Relaxed structures: Nb2Ni3Co

Hydrostatic pressure was applied to Nb2Ni3Co. The atoms and the lattice relaxed at each pressure.

Nb2Ni3Co (R-3m), relaxed in LDA (Quantum ESPRESSO):
{"group": "R-3m", "cell": {"a": 4.668, "c": 11.556}, "sites": [["Co", "3a", 0, 0, 0], ["Nb", "6c", 0, 0, 0.3745], ["Ni", "9d", 0, 0.5, 0.5]]}

Nb2Ni3Co (R-3m), relaxed in r2SCAN-L (VASP):
{"group": "R-3m", "cell": {"a": 4.753, "c": 11.769}, "sites": [["Co", "3a", 0, 0, 0], ["Nb", "6c", 0, 0, 0.3747], ["Ni", "9d", 0, 0.5, 0.5]]}

Nb2Ni3Co (R-3m), relaxed in optB88-vdW (CP2K):
{"group": "R-3m", "cell": {"a": 4.771, "c": 11.809}, "sites": [["Co", "3a", 0, 0, 0], ["Nb", "6c", 0, 0, 0.3746], ["Ni", "9d", 0, 0.5, 0.5]]}

Nb2Ni3Co (R-3m), at 2.5 GPa, relaxed in PBEsol (our DFT code):
{"group": "R-3m", "cell": {"a": 4.696, "c": 11.621}, "sites": [["Co", "3a", 0, 0, 0], ["Nb", "6c", 0, 0, 0.3746], ["Ni", "9d", 0, 0.5, 0.5]]}

Nb2Ni3Co (R-3m), at 2.5 GPa, relaxed in r2SCAN (our DFT code):
{"group": "R-3m", "cell": {"a": 4.715, "c": 11.684}, "sites": [["Co", "3a", 0, 0, 0], ["Nb", "6c", 0, 0, 0.3746], ["Ni", "9d", 0, 0.5, 0.5]]}

Nb2Ni3Co (R-3m), at 2.5 GPa, relaxed in HSE06 (our DFT code):
{"group": "R-3m", "cell": {"a": 4.699, "c": 11.687}, "sites": [["Co", "3a", 0, 0, 0], ["Nb", "6c", 0, 0, 0.3737], ["Ni", "9d", 0, 0.5, 0.5]]}

Nb2Ni3Co (R-3m), at 5 GPa, relaxed in PBEsol (our DFT code):
{"group": "R-3m", "cell": {"a": 4.681, "c": 11.583}, "sites": [["Co", "3a", 0, 0, 0], ["Nb", "6c", 0, 0, 0.3746], ["Ni", "9d", 0, 0.5, 0.5]]}

Nb2Ni3Co (R-3m), at 5 GPa, relaxed in r2SCAN (our DFT code):
{"group": "R-3m", "cell": {"a": 4.7, "c": 11.645}, "sites": [["Co", "3a", 0, 0, 0], ["Nb", "6c", 0, 0, 0.3746], ["Ni", "9d", 0, 0.5, 0.5]]}

Nb2Ni3Co (R-3m), at 5 GPa, relaxed in HSE06 (our DFT code):
{"group": "R-3m", "cell": {"a": 4.684, "c": 11.647}, "sites": [["Co", "3a", 0, 0, 0], ["Nb", "6c", 0, 0, 0.3738], ["Ni", "9d", 0, 0.5, 0.5]]}

Nb2Ni3Co (R-3m), at 7.5 GPa, relaxed in PBEsol (our DFT code):
{"group": "R-3m", "cell": {"a": 4.667, "c": 11.547}, "sites": [["Co", "3a", 0, 0, 0], ["Nb", "6c", 0, 0, 0.3746], ["Ni", "9d", 0, 0.5, 0.5]]}

Nb2Ni3Co (R-3m), at 7.5 GPa, relaxed in r2SCAN-L (VASP):
{"group": "R-3m", "cell": {"a": 4.703, "c": 11.642}, "sites": [["Co", "3a", 0, 0, 0], ["Nb", "6c", 0, 0, 0.3747], ["Ni", "9d", 0, 0.5, 0.5]]}

Nb2Ni3Co (R-3m), at 7.5 GPa, relaxed in r2SCAN (our DFT code):
{"group": "R-3m", "cell": {"a": 4.685, "c": 11.608}, "sites": [["Co", "3a", 0, 0, 0], ["Nb", "6c", 0, 0, 0.3746], ["Ni", "9d", 0, 0.5, 0.5]]}

Nb2Ni3Co (R-3m), at 7.5 GPa, relaxed in HSE06 (our DFT code):
{"group": "R-3m", "cell": {"a": 4.669, "c": 11.608}, "sites": [["Co", "3a", 0, 0, 0], ["Nb", "6c", 0, 0, 0.3738], ["Ni", "9d", 0, 0.5, 0.5]]}

Nb2Ni3Co (R-3m), at 10 GPa, relaxed in PBEsol (our DFT code):
{"group": "R-3m", "cell": {"a": 4.653, "c": 11.513}, "sites": [["Co", "3a", 0, 0, 0], ["Nb", "6c", 0, 0, 0.3746], ["Ni", "9d", 0, 0.5, 0.5]]}

Nb2Ni3Co (R-3m), at 10 GPa, relaxed in LDA (Quantum ESPRESSO):
{"group": "R-3m", "cell": {"a": 4.613, "c": 11.42}, "sites": [["Co", "3a", 0, 0, 0], ["Nb", "6c", 0, 0, 0.3745], ["Ni", "9d", 0, 0.5, 0.5]]}

Nb2Ni3Co (R-3m), at 10 GPa, relaxed in r2SCAN (our DFT code):
{"group": "R-3m", "cell": {"a": 4.671, "c": 11.572}, "sites": [["Co", "3a", 0, 0, 0], ["Nb", "6c", 0, 0, 0.3746], ["Ni", "9d", 0, 0.5, 0.5]]}

Nb2Ni3Co (R-3m), at 10 GPa, relaxed in HSE06 (our DFT code):
{"group": "R-3m", "cell": {"a": 4.655, "c": 11.572}, "sites": [["Co", "3a", 0, 0, 0], ["Nb", "6c", 0, 0, 0.3738], ["Ni", "9d", 0, 0.5, 0.5]]}

Nb2Ni3Co (R-3m), at 10 GPa, relaxed in optB88-vdW (CP2K):
{"group": "R-3m", "cell": {"a": 4.705, "c": 11.645}, "sites": [["Co", "3a", 0, 0, 0], ["Nb", "6c", 0, 0, 0.3746], ["Ni", "9d", 0, 0.5, 0.5]]}
